ScHf2Zr2AlN2 (P3m1)

ScHf2Zr2AlN2 was modelled from ScTi4AlN2 (P-6m2; itself made from Ti2AlN by substitution) by replacing Ti by Hf, then replacing 50% of the Hf by Zr in an ordered pattern.

Structure relaxed by PBEsol in the program GPAW. Also run on that structure: r2SCAN (VASP). Relaxed separately: the machine-learned potential SevenNet-l3i5.

Computing times, on virtual CPUs of a shared server
Method | k-points | One run
PBEsol (GPAW) | 13×13×3 | 2.8 min on 8 CPUs
r2SCAN (VASP) | 13×13×3 | not given
SevenNet-l3i5 | n/a | under 1 s on 1 CPU
One run is the wall time to compute the 8-atom cell from scratch, at fixed geometry with those k-points, plus any analysis of its bands, orbitals and charges, which differs between methods.

The density of states is a broadened average over interpolated bands, and can be 20% or more from the value at the Fermi level itself.

The crystal is trigonal (P3m1). Its primitive cell in fractional coordinates:
a, b, c = 3.215, 3.215, 14.888 Å; α, β, γ = 90°, 90°, 120°
N 0.6667 0.3333 0.7362
N 0.6667 0.3333 0.2609
Al 0 0 0.501
Sc 0.3333 0.6667 0.0014
Zr 0 0 0.8235
Zr 0.3333 0.6667 0.346
Hf 0.3333 0.6667 0.6546
Hf 0 0 0.1765

Method | Formation energy (eV/atom) | Volume per atom (Å³) | Bulk modulus (GPa) | Density of states within 0.4 eV of E_F (states/eV per atom)
PBEsol | −1.078 | 16.66 | n/a | 0.66
SevenNet-l3i5 | −1.040 | 16.84 | 130 | n/a
r2SCAN | n/a | n/a | n/a | 0.59

It has no band gap in PBEsol, and the states at the Fermi level are mainly Zr d, Hf d and Sc d.

At 0 K, SevenNet-l3i5 finds no imaginary vibration in a supercell of 32 atoms.